K5MnF9 (Pmc21)

The starting structure is that of Tl5TiF9 (Pmc21), with Ti replaced by Mn, and Tl replaced by K.

VASP relaxed the atoms and the lattice in PBE+U, with PBE PAW potentials (F, K_sv, Mn_pv), a 520 eV cutoff, Gaussian smearing of 0.05 eV, U = 3.9 eV on Mn d and 3×2×4 k-points along the computed cell's own vectors. r2SCAN was run once at that geometry, with no U, from the same starting spins. The spins are collinear and spin–orbit coupling is left out, so no moment has an orbital part. An atom's moment is the part within a sphere round it, so the atoms' moments needn't add up to the cell's. In a test, such moments on V to Ni lay typically 0.2 to 0.4 μB from measured ordered moments. In a test, a search of spin orders like the one below ended with antiparallel spins for three in four known antiferromagnets, and with parallel ones for seven in eight ferromagnets.

Computing times, on virtual CPUs of a shared Intel Xeon server
Method | k-points | Work | Runs | Total CPU time
PBE+U (VASP) | 3×2×4 | 1 cell of 30 atoms, relaxed | 3 | 2.9 h
r2SCAN (VASP) | 3×2×4 | 1 cell of 30 atoms, fixed geometry | 1 | 3.2 h
A total includes any relaxation, mostly from another method's geometry, and further runs for band edges, spin states, other properties or references, whose cells and meshes can differ.

The PBE+U formation energy is against the pure elements, each relaxed by the same method but with no U on Mn. It includes the fitted corrections of Wang et al. (2021) that the Materials Project uses: −0.462 eV for each F and −1.668 eV for each Mn. In a test on known compounds, such values lay typically 0.05 eV per atom from measured enthalpies, and over 0.18 in one case of ten. It doesn't show whether the crystal is stable against other compounds.

Property | Method and value
Net spin moment of the 30-atom cell | PBE+U gives 6.00 μB, r2SCAN gives 6.00 μB
Formation energy | PBE+U gives −2.912 eV/atom
Volume | PBE+U gives 18.25 Å³ per atom

In PBE+U the state given has parallel spins, and a gap at the computed k-points. Its spins started with sizes of 5 μB on Mn. The crystal was first relaxed from a start with parallel spins, and one other pattern of signs was then tried at that geometry. The first state is the one given. The other had antiparallel spins that cancel, and lay within 1 meV per atom of Mn of it, above or below. So small a difference leaves the true order open. The relaxation kept the symmetry of the atoms and their starting spins. Any distortions of under 0.02 Å were then averaged out.

The crystal is orthorhombic, Pmc21 (No. 26), with a = 7.649 Å, b = 11.038 Å, c = 6.483 Å. These and the sites are of the conventional cell, and the computed one has 30 atoms.

Element | Site | Position | Spin moment in PBE+U (μB) | Spin moment in r2SCAN (μB)
F | 2a | 0, 0.0963, 0.1236 | −0.01 | 0.01
F | 4c | 0.1713, 0.2990, 0.1805 | 0.00 | 0.02
F | 2b | 1/2, 0.0441, 0.1521 | 0.00 | 0.00
F | 2b | 1/2, 0.5291, 0.3315 | 0.00 | 0.00
F | 4c | 0.1691, 0.1968, 0.8154 | 0.00 | 0.02
F | 2a | 0, 0.5997, 0.3741 | −0.01 | 0.01
F | 2b | 1/2, 0.2455, 0.5382 | 0.00 | 0.00
K | 4c | 0.2723, 0.5825, 0.0489 | 0.00 | 0.00
K | 2b | 1/2, 0.2495, 0.9652 | 0.00 | 0.00
K | 4c | 0.2746, 0.0817, 0.4429 | 0.00 | 0.00
Mn | 2a | 0, 0.2481, 0.9988 | 2.99 | 2.84